Relaxed structures: CoNi

Films of CoNi with (110) faces were cut to different thicknesses. Each has the bulk's composition, and bare surfaces. Indices refer to the conventional cell of the ordered crystal (P4/mmm). On the cubic axes of the simpler crystal in which Co and Ni aren't told apart, (110) is of the type {100}. The in-plane lattice was held at the bulk's, and all atoms relaxed.

The (110) surface of CoNi (P4/mmm), 5.1 Å film, spin-polarized, relaxed in PBEsol (VASP):
6
Lattice="3.5307 0 0 0 3.4287 0 0 0 16.4296" pbc="T T F"
Ni 1.765 0 6.545
Co 0 1.714 6.521
Co 0 0 8.215
Ni 1.765 1.714 8.215
Ni 1.765 0 9.884
Co 0 1.714 9.908

The (110) surface of CoNi (P4/mmm), 6.9 Å film, spin-polarized, relaxed in PBEsol (VASP):
8
Lattice="3.5307 0 0 0 3.4287 0 0 0 18.1444" pbc="T T F"
Co 0 1.714 6.549
Ni 1.765 0 6.556
Co 0 0 8.16
Ni 1.765 1.714 8.21
Ni 1.765 0 9.934
Co 0 1.714 9.984
Co 0 0 11.595
Ni 1.765 1.714 11.589

The (110) surface of CoNi (P4/mmm), 8.6 Å film, spin-polarized, relaxed in PBEsol (VASP):
10
Lattice="3.5307 0 0 0 3.4287 0 0 0 19.8592" pbc="T T F"
Co 0 1.714 6.532
Ni 1.765 0 6.553
Co 0 0 8.175
Ni 1.765 1.714 8.213
Ni 1.765 0 9.93
Co 0 1.714 9.93
Ni 1.765 1.714 11.647
Co 0 0 11.684
Ni 1.765 0 13.306
Co 0 1.714 13.327

The (110) surface of CoNi (P4/mmm), 10.3 Å film, spin-polarized, relaxed in PBEsol (VASP):
12
Lattice="3.5307 0 0 0 3.4287 0 0 0 21.574" pbc="T T F"
Ni 1.765 0 6.548
Co 0 1.714 6.533
Co 0 0 8.162
Ni 1.765 1.714 8.211
Ni 1.765 0 9.932
Co 0 1.714 9.947
Co 0 0 11.627
Ni 1.765 1.714 11.642
Ni 1.765 0 13.363
Co 0 1.714 13.412
Co 0 0 15.041
Ni 1.765 1.714 15.026
